Relaxed structures: Li9Al4

In Li9Al4, one Al atom in 8 (site 2 of 2) was replaced by Si, Fe or Zn. All runs used one cell of 26 atoms, in which the atoms and the lattice relaxed.

Si substituting for Al (site 2 of 2) in Li9Al4 (P-1), 1 in 8, relaxed in PBE (VASP):
26
Lattice="-4.4111 5.3224 0.0283 -4.4135 -5.335 0.0066 2.2023 -2.4687 8.9334" pbc="T T T"
Li -4.407 -5.308 0.04
Li -4.419 -0.027 0.018
Li -6.605 1.515 0.816
Li -2.219 1.512 0.784
Li -4.414 2.99 1.501
Li -4.413 -2.431 1.558
Al -6.634 -0.944 2.083
Al -2.194 -0.937 2.08
Si -4.411 -4.948 2.669
Al -4.414 0.459 2.726
Li -2.271 -3.509 3.449
Li -2.14 1.82 3.45
Li -0.007 -1.946 4.105
Li -4.408 -1.937 4.209
Li -6.611 -0.499 4.842
Li -2.224 -0.482 4.845
Li -4.414 -4.359 5.426
Li -4.417 1.024 5.522
Al -2.221 -2.895 6.25
Al -2.197 2.432 6.271
Al -4.415 -1.532 6.933
Al -0.001 -1.544 6.888
Li -2.213 -5.451 7.423
Li -2.204 -0.128 7.463
Li -4.414 -4.008 8.139
Li -0.007 -3.986 8.155

Fe substituting for Al (site 2 of 2) in Li9Al4 (P-1), 1 in 8, spin-polarized, relaxed in PBE (VASP):
26
Lattice="-4.4751 5.3103 -0.0127 -4.4654 -5.313 0.0257 2.2564 -2.5137 8.9943" pbc="T T T"
Li -4.483 -0.032 0.021
Li -4.452 -5.299 0.056
Li -2.231 1.495 0.739
Li -6.71 1.499 0.767
Li -4.468 2.939 1.506
Li -4.467 -2.381 1.602
Al -6.769 -0.881 2.105
Al -2.16 -0.879 2.096
Fe -4.46 -5.049 2.672
Al -4.466 0.385 2.728
Li -2.235 -3.479 3.45
Li -2.22 1.833 3.426
Li -4.466 -2.008 4.221
Li 0.016 -1.993 4.151
Li -6.679 -0.487 4.846
Li -2.239 -0.494 4.825
Li -4.459 -4.371 5.499
Li -4.455 0.981 5.551
Al -2.24 -2.921 6.281
Al -2.203 2.398 6.268
Al 0.014 -1.571 6.897
Al -4.453 -1.55 6.947
Li -2.215 -5.474 7.534
Li -2.218 -0.181 7.475
Li -4.476 -3.998 8.218
Li 0.049 -3.995 8.239

Zn substituting for Al (site 2 of 2) in Li9Al4 (P-1), 1 in 8, relaxed in PBE (VASP):
26
Lattice="-4.4696 5.3423 0.0056 -4.4581 -5.3433 0.0013 2.2597 -2.4927 8.9682" pbc="T T T"
Li -4.451 -5.328 0.024
Li -6.661 1.52 0.777
Li -2.265 1.512 0.763
Li -4.46 2.974 1.512
Li -4.459 -2.39 1.551
Al -6.704 -0.92 2.073
Al -2.209 -0.922 2.072
Zn -4.453 -4.971 2.688
Al -4.457 0.409 2.706
Li -2.247 -3.509 3.428
Li -2.198 1.837 3.43
Li 0.012 -1.991 4.147
Li -4.45 -1.972 4.196
Li -6.659 -0.482 4.825
Li -2.239 -0.478 4.814
Li -4.446 -4.359 5.499
Li -4.447 1.008 5.537
Al -2.22 -2.901 6.245
Al -2.207 2.439 6.259
Al 0.02 -1.553 6.91
Al -4.444 -1.546 6.937
Li -2.209 -0.145 7.449
Li -2.208 -5.469 7.465
Li -4.455 -4.007 8.195
Li 0.046 -4.002 8.202
Li -2.209 -2.518 8.97
